Relaxed structures: SrTlSCl

In SrTlSCl, one S atom in 7 was replaced by N or Se. All runs used one cell of 28 atoms, in which the atoms and the lattice relaxed.

N substituting for S in SrTlSCl (R3m), 1 in 7, spin-polarized, relaxed in r2SCAN+rVV10:
{"group": "R3", "cell": {"a": 11.156, "c": 23.059}, "sites": [["Cl", "3a", 0, 0, 0.4949], ["Cl", "9b", 0.0433, 0.239, 0.1621], ["Cl", "9b", 0.1398, 0.7146, 0.4973], ["N", "3a", 0, 0, 0.7049], ["S", "9b", 0.0526, 0.2415, 0.3554], ["S", "9b", 0.1419, 0.716, 0.6893], ["Sr", "3a", 0, 0, 0.0927], ["Sr", "9b", 0.0451, 0.2274, 0.7578], ["Sr", "9b", 0.1454, 0.7181, 0.0925], ["Tl", "3a", 0, 0, 0.2776], ["Tl", "9b", 0.0493, 0.2398, 0.9448], ["Tl", "9b", 0.1666, 0.7067, 0.2918]]}

N substituting for S in SrTlSCl (R3m), 1 in 7, spin-polarized, relaxed in rVV10:
{"group": "R3", "cell": {"a": 11.263, "c": 23.004}, "sites": [["Cl", "3a", 0, 0, 0.504], ["Cl", "9b", 0.048, 0.8068, 0.1684], ["Cl", "9b", 0.1375, 0.4272, 0.5035], ["N", "3a", 0, 0, 0.2953], ["S", "9b", 0.0491, 0.8088, 0.9768], ["S", "9b", 0.1446, 0.4257, 0.3108], ["Sr", "3a", 0, 0, 0.9068], ["Sr", "9b", 0.0513, 0.8119, 0.5738], ["Sr", "9b", 0.1513, 0.4397, 0.909], ["Tl", "3a", 0, 0, 0.7238], ["Tl", "9b", 0.0404, 0.832, 0.3766], ["Tl", "9b", 0.1434, 0.4269, 0.7232]]}

Se substituting for S in SrTlSCl (R3m), 1 in 7, relaxed in r2SCAN+rVV10:
{"group": "R3", "cell": {"a": 11.285, "c": 23.262}, "sites": [["Cl", "3a", 0, 0, 0.498], ["Cl", "9b", 0.0469, 0.2377, 0.1634], ["Cl", "9b", 0.1457, 0.7139, 0.4958], ["S", "9b", 0.0458, 0.2359, 0.359], ["S", "9b", 0.1427, 0.7124, 0.6922], ["Se", "3a", 0, 0, 0.6842], ["Sr", "3a", 0, 0, 0.0946], ["Sr", "9b", 0.0484, 0.2408, 0.7602], ["Sr", "9b", 0.1424, 0.7132, 0.095], ["Tl", "3a", 0, 0, 0.2828], ["Tl", "9b", 0.0468, 0.2377, 0.9493], ["Tl", "9b", 0.1322, 0.7172, 0.2797]]}

Se substituting for S in SrTlSCl (R3m), 1 in 7, relaxed in rVV10:
{"group": "R3", "cell": {"a": 11.398, "c": 23.195}, "sites": [["Cl", "3a", 0, 0, 0.4987], ["Cl", "9b", 0.0473, 0.2375, 0.1645], ["Cl", "9b", 0.1456, 0.714, 0.4968], ["S", "9b", 0.0458, 0.2362, 0.3594], ["S", "9b", 0.1428, 0.7126, 0.6925], ["Se", "3a", 0, 0, 0.6846], ["Sr", "3a", 0, 0, 0.0945], ["Sr", "9b", 0.0485, 0.2413, 0.7606], ["Sr", "9b", 0.1423, 0.7131, 0.095], ["Tl", "3a", 0, 0, 0.2813], ["Tl", "9b", 0.0466, 0.2376, 0.9478], ["Tl", "9b", 0.1327, 0.717, 0.2782]]}
